Relaxed structures: YCu5

Biaxial strain was applied to YCu5 in the (0001) plane. Positive strain is tensile. The atoms and the rest of the lattice relaxed, so that the only stress is the imposed one.

YCu5 (P6/mmm), relaxed in optB88-vdW (SIESTA):
{"group": "P6/mmm", "cell": {"a": 4.988, "c": 4.074}, "sites": [["Cu", "2c", "1/3", "2/3", 0], ["Cu", "3g", 0, 0.5, 0.5], ["Y", "1a", 0, 0, 0]]}

YCu5 (P6/mmm), -0.5% biaxial strain in the (0001) plane, relaxed in r2SCAN (VASP):
{"group": "P6/mmm", "cell": {"a": 4.983, "c": 4.046}, "sites": [["Cu", "2c", "1/3", "2/3", 0], ["Cu", "3g", 0, 0.5, 0.5], ["Y", "1a", 0, 0, 0]]}

YCu5 (P6/mmm), -0.5% biaxial strain in the (0001) plane, relaxed in PBEsol (GPAW):
{"group": "P6/mmm", "cell": {"a": 4.951, "c": 4.047}, "sites": [["Cu", "2c", "1/3", "2/3", 0], ["Cu", "3g", 0, 0.5, 0.5], ["Y", "1a", 0, 0, 0]]}

YCu5 (P6/mmm), -0.5% biaxial strain in the (0001) plane, relaxed in LDA (VASP):
{"group": "P6/mmm", "cell": {"a": 4.886, "c": 3.995}, "sites": [["Cu", "2c", "1/3", "2/3", 0], ["Cu", "3g", 0, 0.5, 0.5], ["Y", "1a", 0, 0, 0]]}

YCu5 (P6/mmm), -0.5% biaxial strain in the (0001) plane, relaxed in optB88-vdW (SIESTA):
{"group": "P6/mmm", "cell": {"a": 4.964, "c": 4.089}, "sites": [["Cu", "2c", "1/3", "2/3", 0], ["Cu", "3g", 0, 0.5, 0.5], ["Y", "1a", 0, 0, 0]]}

YCu5 (P6/mmm), -1% biaxial strain in the (0001) plane, relaxed in r2SCAN (VASP):
{"group": "P6/mmm", "cell": {"a": 4.958, "c": 4.064}, "sites": [["Cu", "2c", "1/3", "2/3", 0], ["Cu", "3g", 0, 0.5, 0.5], ["Y", "1a", 0, 0, 0]]}

YCu5 (P6/mmm), -1% biaxial strain in the (0001) plane, relaxed in PBEsol (GPAW):
{"group": "P6/mmm", "cell": {"a": 4.926, "c": 4.065}, "sites": [["Cu", "2c", "1/3", "2/3", 0], ["Cu", "3g", 0, 0.5, 0.5], ["Y", "1a", 0, 0, 0]]}

YCu5 (P6/mmm), -1% biaxial strain in the (0001) plane, relaxed in LDA (VASP):
{"group": "P6/mmm", "cell": {"a": 4.861, "c": 4.013}, "sites": [["Cu", "2c", "1/3", "2/3", 0], ["Cu", "3g", 0, 0.5, 0.5], ["Y", "1a", 0, 0, 0]]}

YCu5 (P6/mmm), -1% biaxial strain in the (0001) plane, relaxed in optB88-vdW (SIESTA):
{"group": "P6/mmm", "cell": {"a": 4.939, "c": 4.108}, "sites": [["Cu", "2c", "1/3", "2/3", 0], ["Cu", "3g", 0, 0.5, 0.5], ["Y", "1a", 0, 0, 0]]}

YCu5 (P6/mmm), -1.5% biaxial strain in the (0001) plane, relaxed in r2SCAN (VASP):
{"group": "P6/mmm", "cell": {"a": 4.933, "c": 4.082}, "sites": [["Cu", "2c", "1/3", "2/3", 0], ["Cu", "3g", 0, 0.5, 0.5], ["Y", "1a", 0, 0, 0]]}

YCu5 (P6/mmm), -1.5% biaxial strain in the (0001) plane, relaxed in PBEsol (GPAW):
{"group": "P6/mmm", "cell": {"a": 4.901, "c": 4.084}, "sites": [["Cu", "2c", "1/3", "2/3", 0], ["Cu", "3g", 0, 0.5, 0.5], ["Y", "1a", 0, 0, 0]]}

YCu5 (P6/mmm), -1.5% biaxial strain in the (0001) plane, relaxed in LDA (VASP):
{"group": "P6/mmm", "cell": {"a": 4.837, "c": 4.031}, "sites": [["Cu", "2c", "1/3", "2/3", 0], ["Cu", "3g", 0, 0.5, 0.5], ["Y", "1a", 0, 0, 0]]}

YCu5 (P6/mmm), -1.5% biaxial strain in the (0001) plane, relaxed in optB88-vdW (SIESTA):
{"group": "P6/mmm", "cell": {"a": 4.914, "c": 4.126}, "sites": [["Cu", "2c", "1/3", "2/3", 0], ["Cu", "3g", 0, 0.5, 0.5], ["Y", "1a", 0, 0, 0]]}

YCu5 (P6/mmm), -1.5% biaxial strain in the (0001) plane, other dimensions held, relaxed in r2SCAN (VASP):
{"group": "P6/mmm", "cell": {"a": 4.933, "c": 4.03}, "sites": [["Cu", "2c", "1/3", "2/3", 0], ["Cu", "3g", 0, 0.5, 0.5], ["Y", "1a", 0, 0, 0]]}

YCu5 (P6/mmm), -1.5% biaxial strain in the (0001) plane, other dimensions held, relaxed in PBEsol (GPAW):
{"group": "P6/mmm", "cell": {"a": 4.901, "c": 4.03}, "sites": [["Cu", "2c", "1/3", "2/3", 0], ["Cu", "3g", 0, 0.5, 0.5], ["Y", "1a", 0, 0, 0]]}

YCu5 (P6/mmm), -1.5% biaxial strain in the (0001) plane, other dimensions held, relaxed in LDA (VASP):
{"group": "P6/mmm", "cell": {"a": 4.837, "c": 3.975}, "sites": [["Cu", "2c", "1/3", "2/3", 0], ["Cu", "3g", 0, 0.5, 0.5], ["Y", "1a", 0, 0, 0]]}

YCu5 (P6/mmm), -1.5% biaxial strain in the (0001) plane, other dimensions held, relaxed in optB88-vdW (SIESTA):
{"group": "P6/mmm", "cell": {"a": 4.914, "c": 4.073}, "sites": [["Cu", "2c", "1/3", "2/3", 0], ["Cu", "3g", 0, 0.5, 0.5], ["Y", "1a", 0, 0, 0]]}
